Relaxed structures: Li2CdZnP2

The amount of Bi in Li2CdZnP2 was varied, by putting it in place of one Cd atom in cells of 42 and 24 atoms. In each cell the atoms and the lattice relaxed.

Bi substituting for Cd in Li2CdZnP2 (R3m), 14.3% Bi, relaxed in PBE (VASP):
{"group": "R3", "cell": {"a": 11.127, "c": 21.126}, "sites": [["Bi", "3a", 0, 0, 0.0506], ["Cd", "9b", 0.0489, 0.8075, 0.7196], ["Cd", "9b", 0.1444, 0.427, 0.0526], ["Li", "3a", 0, 0, 0.3023], ["Li", "3a", 0, 0, 0.797], ["Li", "9b", 0.0468, 0.8096, 0.9577], ["Li", "9b", 0.0532, 0.8175, 0.4738], ["Li", "9b", 0.139, 0.4229, 0.8084], ["Li", "9b", 0.1412, 0.4283, 0.3031], ["P", "3a", 0, 0, 0.4343], ["P", "3a", 0, 0, 0.9127], ["P", "9b", 0.0478, 0.8106, 0.5931], ["P", "9b", 0.049, 0.8047, 0.1078], ["P", "9b", 0.1416, 0.4263, 0.4326], ["P", "9b", 0.143, 0.4277, 0.9266], ["Zn", "3a", 0, 0, 0.5539], ["Zn", "9b", 0.0501, 0.8108, 0.2241], ["Zn", "9b", 0.1421, 0.4265, 0.5502]]}

Bi substituting for Cd in Li2CdZnP2 (R3m), 25% Bi, spin-polarized, relaxed in PBE (VASP):
24
Lattice="-7.2873 -0.0004 4.2091 0 0 8.4182 4.8586 7.1624 0" pbc="T T T"
Li -1.236 0.987 2.105
P -1.206 3.552 2.105
Li 1.216 4.471 2.105
P -0.02 0.239 4.247
Li -4.847 0.987 4.189
Zn 0.004 2.691 4.205
P -4.862 3.553 4.215
Li -2.443 4.275 4.183
Cd 2.43 6.279 4.211
P -3.606 0.239 6.314
Li -1.216 0.893 6.314
Zn -3.648 2.691 6.314
P -1.214 3.29 6.314
Li 1.243 4.28 6.314
Bi -1.22 6.057 6.314
P -0.02 0.239 8.38
Li -4.847 0.987 8.438
Zn 0.004 2.691 8.422
P -4.862 3.553 8.412
Li -2.443 4.275 8.444
Cd 2.43 6.279 8.416
P -3.642 0.156 10.523
Zn -3.643 2.674 10.523
Cd -1.215 6.279 10.523
